Computed properties of Al3B5P8 (Pm)

This crystal was built from Al3B5N8 (Pm; itself made from BN by substitution) by replacing N by P.

How was it computed?
Structure relaxed by PBE+D3(BJ) in a DFT program.

Computing times, on virtual CPUs of a shared Intel Xeon (Granite Rapids) server
Method | k-points | One run
PBE+D3(BJ) | 6×10×2 | 1.8 min on 1 CPU
One run is the wall time to compute the 16-atom cell from scratch, at fixed geometry with those k-points, plus any analysis of its bands, orbitals and charges, which differs between methods.

An atom moved by 1.2 Å as the cell relaxed, so its bonds may not be those that it was built with. The cell's proportions changed by 30% as it relaxed. A machine-learned potential finds that this structure, once disturbed, distorts and gains at least 51 meV per atom. The density of states is a broadened average over interpolated bands, and can be 20% or more from the value at the Fermi level itself. The formation energy's elemental references include orthorhombic P.

Where are the atoms?
The crystal is monoclinic (Pm). Its primitive cell in POSCAR format:
Al3B5P8
1.0
5.7945 0 0.1255
0 3.1974 0
0.0791 0 12.6414
B P Al
5 8 3
Direct
0.9893 0 0.3802
0.2054 0 0.6507
0.4315 0.5 0.1413
0.3908 0.5 0.8546
0.7124 0.5 0.5714
0.1348 0.5 0.082
0.2956 0 0.4272
0.3568 0.5 0.5824
0.2429 0 0.8089
0.6013 0 0.1602
0.8189 0.5 0.4186
0.8482 0 0.6369
0.6596 0.5 0.9334
0.9955 0 0.2102
0.8286 0 0.8236
0.4885 0.5 0.3185

What does the calculation predict?
Property | PBE+D3(BJ)
Formation energy (eV/atom) | −0.042
Volume per atom (Å³) | 14.64
Density of states within 0.4 eV of E_F (states/eV per atom) | 0.17

It has no band gap in PBE+D3(BJ).